Relaxed structures: CoAl

In CoAl, every Al atom was replaced by Cu or Ag. Each began in the structure of CoAl, and the atoms and the lattice relaxed within its symmetry.

CoCu (P3m1), spin-polarized, relaxed in PBEsol (VASP):
{"group": "P3m1", "cell": {"a": 2.474, "c": 8.188}, "sites": [["Co", "1a", 0, 0, 0.4911], ["Co", "1b", "1/3", "2/3", 0.2581], ["Cu", "1a", 0, 0, 0.0036], ["Cu", "1c", "2/3", "1/3", 0.7471]]}

CoAg (P3m1), spin-polarized, relaxed in PBEsol (VASP):
{"group": "P3m1", "cell": {"a": 2.679, "c": 8.793}, "sites": [["Ag", "1a", 0, 0, 0.0171], ["Ag", "1c", "2/3", "1/3", 0.7338], ["Co", "1a", 0, 0, 0.4763], ["Co", "1b", "1/3", "2/3", 0.2728]]}

CoCu (P3m1), held on the lattice of CoAl, spin-polarized, relaxed in PBEsol (VASP):
{"group": "P3m1", "cell": {"a": 2.68, "c": 8.025}, "sites": [["Co", "1a", 0, 0, 0.4892], ["Co", "1b", "1/3", "2/3", 0.2592], ["Cu", "1a", 0, 0, 0.0042], ["Cu", "1c", "2/3", "1/3", 0.7474]]}
